Crystal record: CuInSi (I4mm)

CuInSi was built from CuInSn (I4mm; itself made from In by substitution) by replacing Sn by Si.

How was it computed?
The geometry is from rev-vdW-DF2 (VASP, 500 eV cutoff) under symmetry constraints.

Computing times, on virtual CPUs of a shared server
Method | k-points | One run
rev-vdW-DF2 (VASP) | 12×12×12 | 2 min on 1 CPU
One run is the wall time to compute the 3-atom cell from scratch, at fixed geometry with those k-points, plus any analysis of its bands, orbitals and charges, which differs between methods.

A machine-learned potential finds that this structure, once disturbed, distorts and gains at least 139 meV per atom. The density of states is a broadened average over interpolated bands, and can be 20% or more from the value at the Fermi level itself. In a related crystal, the mean Fermi velocity still moved on a denser k-mesh. The Fermi velocity is from interpolated bands, which at times puts it 10 to 20% too low.

What does the calculation predict?
Property | rev-vdW-DF2
Formation energy (eV/atom) | 0.266
Volume per atom (Å³) | 17.38
Density of states at E_F (states/eV per atom) | 0.41
Mean Fermi velocity (10⁵ m/s) | 10.2

It has no band gap in rev-vdW-DF2.

What is known of its stability?
In rev-vdW-DF2 it is unstable against its elements.

Where are the atoms?
Tetragonal, I4mm (No. 107), with a = 2.983 Å, c = 11.723 Å
Cu 2a (0, 0, 0.9805)
In 2a (0, 0, 0.6566)
Si 2a (0, 0, 0.3629)